Relaxed structures: YInGa2N4

In YInGa2N4, every In atom was replaced by Al or Sc. Each began in the structure of YInGa2N4, and the atoms and the lattice relaxed within its symmetry.

YInGa2N4 (I-4), relaxed in SCAN (VASP):
{"group": "I-4", "cell": {"a": 4.885, "c": 9.29}, "sites": [["Ga", "2a", 0, 0, 0], ["Ga", "2c", 0, 0.5, 0.25], ["In", "2b", 0, 0, 0.5], ["N", "8g", 0.2078, 0.2562, 0.1224], ["Y", "2d", 0, 0.5, 0.75]]}

YAlGa2N4 (I-4), relaxed in PBEsol (Quantum ESPRESSO):
{"group": "I-4", "cell": {"a": 4.683, "c": 9.154}, "sites": [["Al", "2b", 0, 0, 0.5], ["Ga", "2a", 0, 0, 0], ["Ga", "2c", 0, 0.5, 0.25], ["N", "8g", 0.2198, 0.7329, 0.3876], ["Y", "2d", 0, 0.5, 0.75]]}

YScGa2N4 (I-4), relaxed in PBEsol (Quantum ESPRESSO):
{"group": "I-4", "cell": {"a": 4.853, "c": 9.171}, "sites": [["Ga", "2a", 0, 0, 0], ["Ga", "2c", 0, 0.5, 0.25], ["N", "8g", 0.2173, 0.2636, 0.1186], ["Sc", "2b", 0, 0, 0.5], ["Y", "2d", 0, 0.5, 0.75]]}

YScGa2N4 (I-4), relaxed in SCAN (VASP):
{"group": "I-4", "cell": {"a": 4.866, "c": 9.225}, "sites": [["Ga", "2a", 0, 0, 0], ["Ga", "2c", 0, 0.5, 0.25], ["N", "8g", 0.2158, 0.263, 0.1189], ["Sc", "2b", 0, 0, 0.5], ["Y", "2d", 0, 0.5, 0.75]]}
